Relaxed structures: Bi2TeSe

Films of Bi2TeSe with (11-20) faces were cut to different thicknesses. Each has the bulk's composition, and bare surfaces. The in-plane lattice was held at the bulk's, and all atoms relaxed.

The (11-20) surface of Bi2TeSe (R-3m), 4.7 Å film, relaxed in PBEsol (VASP):
8
Lattice="6.7865 0.0152 0 -3.2299 7.4154 0 0 0 15.3396" pbc="T T F"
Te -1.615 3.708 5.693
Se 3.393 0.008 6.466
Bi 0.857 2.475 6.684
Bi 2.7 4.956 6.684
Bi 4.314 1.248 8.655
Bi -0.758 6.182 8.655
Se 1.778 3.715 8.874
Te 0 0 9.647

The (11-20) surface of Bi2TeSe (R-3m), 7.0 Å film, relaxed in PBEsol (VASP):
12
Lattice="6.7865 0.0152 0 -3.2299 7.4154 0 0 0 17.6792" pbc="T T F"
Bi 1.091 2.018 6.577
Te -1.615 3.708 6.554
Bi 2.466 5.413 6.577
Se 3.393 0.008 6.73
Te 0 0 8.84
Bi 4.165 1.839 8.84
Se 1.778 3.715 8.84
Bi -0.608 5.592 8.84
Se 3.393 0.008 10.949
Bi 1.091 2.018 11.102
Te -1.615 3.708 11.125
Bi 2.466 5.413 11.102

The (11-20) surface of Bi2TeSe (R-3m), 9.4 Å film, relaxed in PBEsol (VASP):
16
Lattice="6.7865 0.0152 0 -3.2299 7.4154 0 0 0 20.0188" pbc="T T F"
Bi 1.233 2.236 6.474
Bi 2.324 5.195 6.474
Se 3.393 0.008 6.618
Te -1.615 3.708 6.58
Bi 4.238 1.798 8.719
Bi -0.681 5.633 8.719
Se 1.778 3.715 8.759
Te 0 0 8.927
Te -1.615 3.708 11.091
Se 3.393 0.008 11.26
Bi 0.934 1.925 11.3
Bi 2.623 5.506 11.3
Te 0 0 13.439
Se 1.778 3.715 13.401
Bi 3.939 1.487 13.545
Bi -0.382 5.943 13.545
